Relaxed structures: BaSrZr2O6

A uniaxial stress strained BaSrZr2O6 along [100]. Positive strain is tensile. The atoms and the rest of the lattice relaxed, so that the only stress is the imposed one.

BaSrZr2O6 (P4/mmm), -0.8% uniaxial strain along [100], relaxed in PBEsol (Quantum ESPRESSO):
{"group": "Pmmm", "cell": {"a": 4.124, "b": 4.164, "c": 8.327}, "sites": [["Ba", "1f", 0.5, 0.5, 0], ["O", "1a", 0, 0, 0], ["O", "1c", 0, 0, 0.5], ["O", "2r", 0, 0.5, 0.257], ["O", "2s", 0.5, 0, 0.2564], ["Sr", "1h", 0.5, 0.5, 0.5], ["Zr", "2q", 0, 0, 0.2532]]}

BaSrZr2O6 (P4/mmm), +0.8% uniaxial strain along [100], relaxed in PBEsol (Quantum ESPRESSO):
{"group": "Pmmm", "cell": {"a": 4.151, "b": 4.191, "c": 8.301}, "sites": [["Ba", "1f", 0.5, 0.5, 0], ["O", "1a", 0, 0, 0], ["O", "1c", 0, 0, 0.5], ["O", "2r", 0, 0.5, 0.2568], ["O", "2s", 0.5, 0, 0.2562], ["Sr", "1h", 0.5, 0.5, 0.5], ["Zr", "2q", 0, 0, 0.2531]]}

BaSrZr2O6 (P4/mmm), +1.6% uniaxial strain along [100], relaxed in PBEsol (Quantum ESPRESSO):
{"group": "Pmmm", "cell": {"a": 4.145, "b": 4.224, "c": 8.289}, "sites": [["Ba", "1f", 0.5, 0.5, 0], ["O", "1a", 0, 0, 0], ["O", "1c", 0, 0, 0.5], ["O", "2r", 0, 0.5, 0.257], ["O", "2s", 0.5, 0, 0.2558], ["Sr", "1h", 0.5, 0.5, 0.5], ["Zr", "2q", 0, 0, 0.2531]]}

BaSrZr2O6 (P4/mmm), +1.6% uniaxial strain along [100], other dimensions held, relaxed in PBEsol (Quantum ESPRESSO):
{"group": "Pmmm", "cell": {"a": 4.158, "b": 4.224, "c": 8.314}, "sites": [["Ba", "1f", 0.5, 0.5, 0], ["O", "1a", 0, 0, 0], ["O", "1c", 0, 0, 0.5], ["O", "2r", 0, 0.5, 0.2569], ["O", "2s", 0.5, 0, 0.2559], ["Sr", "1h", 0.5, 0.5, 0.5], ["Zr", "2q", 0, 0, 0.2531]]}
